Relaxed structures: Y2Ir3Zn

One point defect at a time was put into Y2Ir3Zn: Ir-on-Zn antisite; Ir-on-Y antisite; O interstitial. The perfect cell has 24 atoms. Its lattice was held, and the atoms relaxed.

Y2Ir3Zn (R-3m), relaxed in PBEsol:
{"group": "R-3m", "cell": {"a": 5.446, "c": 12.171}, "sites": [["Ir", "9d", 0, 0.5, 0.5], ["Y", "6c", 0, 0, 0.3738], ["Zn", "3a", 0, 0, 0]]}

A neutral Ir-on-Zn antisite in Y2Ir3Zn (R-3m), 24-atom cell, relaxed in r2SCAN:
{"group": "R-3m", "cell": {"a": 10.995, "c": 12.186}, "sites": [["Ir", "3a", 0, 0, 0], ["Ir", "18g", 0, 0.2501, 0.5], ["Ir", "18h", 0.0834, 0.1668, 0.1677], ["Y", "6c", 0, 0, 0.3737], ["Y", "18h", 0.0016, 0.5008, 0.6269], ["Zn", "9e", 0, 0.5, 0]]}

A neutral Ir-on-Zn antisite in Y2Ir3Zn (R-3m), 24-atom cell, relaxed in PBEsol:
{"group": "R-3m", "cell": {"a": 10.891, "c": 12.171}, "sites": [["Ir", "3a", 0, 0, 0], ["Ir", "18g", 0, 0.25, 0.5], ["Ir", "18h", 0.0835, 0.167, 0.1676], ["Y", "6c", 0, 0, 0.3742], ["Y", "18h", 0.0019, 0.5009, 0.6263], ["Zn", "9e", 0, 0.5, 0]]}

A neutral Ir-on-Y antisite in Y2Ir3Zn (R-3m), 24-atom cell, relaxed in r2SCAN:
{"group": "R3m", "cell": {"a": 10.995, "c": 12.186}, "sites": [["Ir", "3a", 0, 0, 0.6506], ["Ir", "9b", 0.0808, 0.1617, 0.1695], ["Ir", "9b", 0.1662, 0.0831, 0.8303], ["Ir", "18c", 0.083, 0.4155, 0.1634], ["Y", "3a", 0, 0, 0.4012], ["Y", "9b", 0.0019, 0.501, 0.6253], ["Y", "9b", 0.0214, 0.5107, 0.3674], ["Zn", "3a", 0, 0, 0.9988], ["Zn", "9b", 0.1668, 0.3336, 0.3304]]}

A neutral Ir-on-Y antisite in Y2Ir3Zn (R-3m), 24-atom cell, relaxed in PBEsol:
{"group": "R3m", "cell": {"a": 10.891, "c": 12.171}, "sites": [["Ir", "3a", 0, 0, 0.6482], ["Ir", "9b", 0.0812, 0.1625, 0.1689], ["Ir", "9b", 0.1663, 0.0831, 0.8295], ["Ir", "18c", 0.084, 0.4169, 0.1645], ["Y", "3a", 0, 0, 0.3984], ["Y", "9b", 0.0019, 0.5009, 0.6248], ["Y", "9b", 0.0193, 0.5096, 0.3687], ["Zn", "3a", 0, 0, 0.9982], ["Zn", "9b", 0.1667, 0.3334, 0.3309]]}

A neutral O interstitial in Y2Ir3Zn (R-3m), 24-atom cell, relaxed in r2SCAN:
25
Lattice="0 -6.3478 -4.0619 -5.4973 3.1739 -4.0619 5.4973 3.1739 -4.0619" pbc="T T T"
Y 2.788 -1.595 -8.733
Y -0.009 3.179 -8.742
Y -2.45 -1.76 -8.498
Zn -2.641 1.599 -8.206
Y 0.089 0.074 -7.744
Ir 1.472 -2.079 -6.293
Ir -4.047 -2.441 -6.19
Ir 4.255 -2.287 -6.209
Ir -2.658 -0.035 -6.19
Ir -1.35 2.376 -6.151
Ir 1.366 2.385 -6.185
Ir 0.016 4.742 -6.151
Ir -1.254 -2.45 -6.088
Ir 2.829 0.062 -6.142
Ir 4.11 2.28 -6.142
O 1.514 -4.048 -5.584
Y 0.026 -0.03 -4.671
Zn -2.722 -1.602 -4.162
Zn -5.454 3.075 -4.145
Zn 0.086 3.124 -4.111
Y 0.197 -3.287 -3.787
Y -2.769 1.472 -3.682
Y 2.711 1.609 -3.487
Ir -0.213 1.352 -2.232
Ir 1.359 -0.954 -2.147

A neutral O interstitial in Y2Ir3Zn (R-3m), 24-atom cell, relaxed in PBEsol:
25
Lattice="0 -6.288 -4.057 -5.4456 3.144 -4.057 5.4456 3.144 -4.057" pbc="T T T"
Y 2.759 -1.583 -8.725
Y -0.003 3.145 -8.734
Y -2.424 -1.745 -8.501
Zn -2.622 1.575 -8.199
Y 0.083 0.077 -7.728
Ir 1.448 -2.071 -6.285
Ir -4.011 -2.411 -6.181
Ir 4.206 -2.287 -6.197
Ir -2.64 -0.036 -6.181
Ir 1.362 2.357 -6.178
Ir -1.25 -2.422 -6.083
Ir 2.802 0.051 -6.138
Ir -1.334 2.349 -6.145
Ir 4.079 2.264 -6.138
Ir 0.022 4.697 -6.145
O 1.493 -4.006 -5.578
Y 0.028 -0.025 -4.668
Zn -2.693 -1.589 -4.153
Zn -5.398 3.055 -4.142
Zn 0.087 3.094 -4.111
Y 0.182 -3.249 -3.766
Y -2.748 1.462 -3.67
Y 2.693 1.589 -3.489
Ir -0.205 1.354 -2.228
Ir 1.361 -0.927 -2.14
